Relaxed structures: YSc2InN4

In YSc2InN4, one N atom in 16 (next to 2 In and 4 Sc) was replaced by C or O. All runs used one cell of 32 atoms, in which the atoms and the lattice relaxed.

C substituting for N (next to 2 In and 4 Sc) in YSc2InN4 (P4/mmm), 1 in 16, spin-polarized, relaxed in PBEsol (VASP):
{"group": "I4/mmm", "cell": {"a": 9.29, "c": 9.258}, "sites": [["C", "2b", 0, 0, 0.5], ["In", "4d", 0, 0.5, 0.25], ["In", "4e", 0, 0, 0.2539], ["N", "2a", 0, 0, 0], ["N", "4c", 0, 0.5, 0], ["N", "8h", 0.2487, 0.2487, 0], ["N", "16n", 0, 0.2518, 0.2482], ["Sc", "8i", 0, 0.249, 0], ["Sc", "8j", 0, 0.2516, 0.5], ["Y", "8f", 0.25, 0.25, 0.25]]}

O substituting for N (next to 2 In and 4 Sc) in YSc2InN4 (P4/mmm), 1 in 16, spin-polarized, relaxed in PBEsol (VASP):
{"group": "I4/mmm", "cell": {"a": 9.245, "c": 9.284}, "sites": [["In", "4d", 0, 0.5, 0.25], ["In", "4e", 0, 0, 0.2444], ["N", "2a", 0, 0, 0], ["N", "4c", 0, 0.5, 0], ["N", "8h", 0.2497, 0.2497, 0], ["N", "16n", 0, 0.2485, 0.2527], ["O", "2b", 0, 0, 0.5], ["Sc", "8i", 0, 0.2487, 0], ["Sc", "8j", 0, 0.2562, 0.5], ["Y", "8f", 0.25, 0.25, 0.25]]}
